Computed properties of LiFeSe2 (I-42d)

LiFeSe2 was built from AgGaS2 (I-42d) by replacing Ag by Li, then replacing S by Se, then replacing Ga by Fe.

Method
GPAW relaxed the cell in PBEsol, with GPAW's PBE PAW data sets, plane waves to 550 eV, Gaussian smearing of 0.1 eV. That geometry also served for the hybrid HSE06 (VASP). A copy was also relaxed with the machine-learned potential MACE-MPA-0 and r2SCAN (VASP).

Computing times, on virtual CPUs of a shared AMD EPYC server
Method | k-points | One run
PBEsol (GPAW) | 9×9×9 | 3.5 min on 8 CPUs
r2SCAN (VASP) | 9×9×9 | not given
HSE06 (VASP) | 8×8×8 | not given
MACE-MPA-0 | n/a | under 1 s on 1 CPU
One run is the wall time to compute the 8-atom cell from scratch, at fixed geometry with those k-points, plus any analysis of its bands, orbitals and charges, which differs between methods. HSE06 (VASP) takes its exact exchange from every second k-point along each axis.

HSE06 tends to make a metal's bands too wide and its moments too large, so a GGA is often nearer to measurement. The density of states is a broadened average over interpolated bands, and can be 20% or more from the value at the Fermi level itself. Bulk LiFeSe2 was computed with parallel spins. At its relaxed geometry under PBEsol, one antiparallel start ends about 380 meV per magnetic atom lower, so the moment, gap and stability given are not the ground state's.

Properties
Property | Method and value
Formation energy (eV/atom) | PBEsol gives −0.402, MACE-MPA-0 gives −0.493
Spin moment per atom (μB) | PBEsol gives 0.33, HSE06 gives 0.75, r2SCAN gives 1.23
Volume per atom (Å³) | PBEsol gives 20.86, MACE-MPA-0 gives 22.87
Bulk modulus (GPa) | MACE-MPA-0 gives 29
Density of states at E_F (states/eV per atom) | PBEsol gives 0.77, HSE06 gives 0.20, r2SCAN gives 0.31

It has no band gap in PBEsol, and the states at the Fermi level are mainly Fe d. It has none in HSE06 either.

Stability
At 0 K, MACE-MPA-0 finds no imaginary vibration in a supercell of 64 atoms.

Structure
The crystal is tetragonal (I-42d). Its primitive cell in POSCAR format:
LiFeSe2
1.0
-2.9386 2.9386 4.832
2.9386 -2.9386 4.832
2.9386 2.9386 -4.832
Se Fe Li
4 2 2
Direct
0.5774 0.625 0.4524
0.375 0.8274 0.9524
0.1726 0.125 0.5476
0.875 0.4226 0.0476
0.25 0.75 0.5
0.5 0.5 0
0.75 0.25 0.5
0 0 0